Relaxed structures: Ag2Te

In Ag2Te, a fraction x of the Te atoms was replaced by Se. Every composition used one cell of 12 atoms with 4 of these sites, and the atoms and the lattice relaxed.

Ag8Te3Se (P1), relaxed in PBEsol (our DFT code):
12
Lattice="4.5313 0.0151 0.0135 0.0197 7.1259 0.0199 0.0241 0.022 7.9391" pbc="T T T"
Ag 1.143 2.661 0.586
Ag 4.379 5.302 0.854
Te 1.749 0.054 1.362
Te 2.828 3.613 2.615
Ag 0.121 1.661 3.185
Ag 3.398 6.225 3.513
Ag 1.125 4.559 4.537
Ag 2.352 1.864 4.908
Se 0.595 7.1 5.306
Te 4.007 3.556 6.544
Ag 2.136 5.517 7.053
Ag 3.62 0.865 7.372

Ag4TeSe (P21), relaxed in PBEsol (our DFT code):
{"group": "P2_1", "cell": {"a": 7.008, "b": 4.526, "c": 7.79, "beta": 90.25}, "sites": [["Ag", "2a", 0.0061, 0.5145, 0.3907], ["Ag", "2a", 0.1361, 0.2927, 0.9306], ["Ag", "2a", 0.3799, 0.2367, 0.4439], ["Ag", "2a", 0.4871, 0.9514, 0.8871], ["Se", "2a", 0.2579, 0.6242, 0.6667], ["Te", "2a", 0.2426, 0.8804, 0.1773]]}

Ag4TeSe (P21), relaxed in SCAN+rVV10 (VASP):
{"group": "P2_1", "cell": {"a": 7.1, "b": 4.5, "c": 7.854, "beta": 90.17}, "sites": [["Ag", "2a", 0.0161, 0.5065, 0.3853], ["Ag", "2a", 0.1303, 0.2909, 0.9288], ["Ag", "2a", 0.3824, 0.2337, 0.4399], ["Ag", "2a", 0.4825, 0.9621, 0.8852], ["Se", "2a", 0.2559, 0.6231, 0.6634], ["Te", "2a", 0.2443, 0.8836, 0.1735]]}

Ag8TeSe3 (P1), relaxed in PBEsol (our DFT code):
12
Lattice="4.505 0.0261 -0.0193 0.0442 6.9622 -0.0001 -0.0355 -0.0001 7.5917" pbc="T T T"
Ag 1.382 2.624 0.481
Ag 4.439 5.158 0.942
Se 1.704 0.058 1.302
Se 2.83 3.551 2.487
Ag 0.051 1.611 2.864
Ag 3.197 6.141 3.364
Ag 1.009 4.398 4.159
Ag 2.293 1.81 4.62
Se 0.562 6.917 5.056
Te 3.961 3.459 6.239
Ag 2.089 5.376 6.751
Ag 3.566 0.826 7.168

Ag2Se (P212121), relaxed in SCAN+rVV10 (VASP):
{"group": "P2_12_12_1", "cell": {"a": 4.458, "b": 6.992, "c": 7.512}, "sites": [["Ag", "4a", 0.0181, 0.2314, 0.376], ["Ag", "4a", 0.1899, 0.6221, 0.5508], ["Se", "4a", 0.1215, 0.9944, 0.6668]]}
